Ag2Zn4AlSi (P-6m2)

Ag2Zn4AlSi was derived from Pt2Zn4AlSi (P-6m2) by replacing Pt by Ag.

Structure relaxed by r2SCAN in our DFT code. Relaxed separately: PBEsol (our DFT code) and the machine-learned potential SevenNet-l3i5.

Computing times, on virtual CPUs of a shared AMD EPYC server
Method | k-points | One run
r2SCAN (our DFT code) | 11×11×5 | 69 s on 1 CPU
r2SCAN (VASP) | 11×11×5 | not given
PBEsol (our DFT code) | 11×11×5 | 44 s on 1 CPU
TASK (VASP) | 11×11×5 | not given
r2SCAN+SOC (our DFT code) | 11×11×5 | 2.1 min on 1 CPU
HSE06 (our DFT code) | 9×9×4 | 66 s on 6 CPUs
HSE12s (our DFT code) | 9×9×4 | 79 s on 6 CPUs
SevenNet-l3i5 | n/a | under 1 s on 1 CPU
One run is the wall time to compute the 8-atom cell from scratch, at fixed geometry with those k-points, plus any analysis of its bands, orbitals and charges, which differs between methods.

A machine-learned potential finds that this structure, once disturbed, distorts and gains at least 86 meV per atom. The density of states is a broadened average over interpolated bands, and can be 20% or more from the value at the Fermi level itself.

The crystal is hexagonal (P-6m2). Its primitive cell in extended XYZ format, in Å:
8
Lattice="4.3753 0 0 -2.1877 3.7891 0 0 0 7.9685" pbc="T T T"
Al 2.188 1.263 0
Si 2.188 1.263 3.984
Zn 0 0 2.622
Zn 0 0 5.347
Zn 0 2.526 1.316
Zn 0 2.526 6.652
Ag 0 0 0
Ag 0 2.526 3.984

At 0 K, PBEsol finds it unstable, with imaginary vibration at the zone centre (down to 90i cm⁻¹). In r2SCAN it is unstable against its elements.

Method | Formation energy (eV/atom) | Volume per atom (Å³) | Density of states at E_F (states/eV per atom) | Highest phonon at Γ (cm⁻¹)
r2SCAN | 0.235 | 16.51 | 0.28 | n/a
PBEsol | 0.170 | 16.22 | 0.30 | 297
SevenNet-l3i5 | 0.161 | 17.14 | n/a | 295

It has no band gap in r2SCAN. It has none in HSE06 or HSE12s either.